Relaxed structures: WSe2

In WSe2, every Se atom was replaced by S or Te. Each began in the structure of WSe2, and the atoms and the lattice relaxed within its symmetry.

WSe2 (P63/mmc), relaxed in BEEF-vdW (VASP):
{"group": "P6_3/mmc", "cell": {"a": 3.33, "c": 14.057}, "sites": [["Se", "4f", "1/3", "2/3", 0.63], ["W", "2c", "1/3", "2/3", 0.25]]}

WSe2 (P63/mmc), relaxed in r2SCAN+rVV10+SOC (our DFT code):
{"group": "P6_3/mmc", "cell": {"a": 3.299, "c": 13.147}, "sites": [["Se", "4f", "1/3", "2/3", 0.6233], ["W", "2c", "1/3", "2/3", 0.25]]}

WS2 (P63/mmc), relaxed in BEEF-vdW (VASP):
{"group": "P6_3/mmc", "cell": {"a": 3.191, "c": 13.316}, "sites": [["S", "4f", "1/3", "2/3", 0.6318], ["W", "2c", "1/3", "2/3", 0.25]]}

WTe2 (P63/mmc), relaxed in BEEF-vdW (VASP):
{"group": "P6_3/mmc", "cell": {"a": 3.568, "c": 14.678}, "sites": [["Te", "4f", "1/3", "2/3", 0.6259], ["W", "2c", "1/3", "2/3", 0.25]]}

WTe2 (P63/mmc), relaxed in r2SCAN+rVV10+SOC (our DFT code):
{"group": "P6_3/mmc", "cell": {"a": 3.54, "c": 14.199}, "sites": [["Te", "4f", "1/3", "2/3", 0.6232], ["W", "2c", "1/3", "2/3", 0.25]]}

WS2 (P63/mmc), held on the lattice of WSe2, relaxed in r2SCAN+rVV10 (our DFT code):
{"group": "P6_3/mmc", "cell": {"a": 3.3, "c": 13.15}, "sites": [["S", "4f", "1/3", "2/3", 0.6341], ["W", "2c", "1/3", "2/3", 0.25]]}

WS2 (P63/mmc), held on the lattice of WSe2, relaxed in BEEF-vdW (VASP):
{"group": "P6_3/mmc", "cell": {"a": 3.33, "c": 14.058}, "sites": [["S", "4f", "1/3", "2/3", 0.641], ["W", "2c", "1/3", "2/3", 0.25]]}
